Relaxed structures: InFeO3

In InFeO3, the spins of the Fe atoms were started parallel, alternating in sign from one plane of Fe to the next, or absent. Indices refer to the conventional cell of the ordered crystal (R3c). The atoms, the lattice and the sizes of the moments relaxed in each state.

InFeO3 (R3c), spins alternating (0001) planes, relaxed in LDA (VASP):
{"group": "R3c", "cell": {"a": 5.218, "c": 13.63}, "sites": [["Fe", "6a", 0, 0, 0.1444], ["In", "6a", 0, 0, 0.3639], ["O", "18b", 0.0182, 0.3901, 0.4139]]}

InFeO3 (R3c), no spin, relaxed in LDA (VASP):
{"group": "R3c", "cell": {"a": 5.164, "c": 12.742}, "sites": [["Fe", "6a", 0, 0, 0.1495], ["In", "6a", 0, 0, 0.3747], ["O", "18b", 0.0122, 0.3997, 0.4086]]}
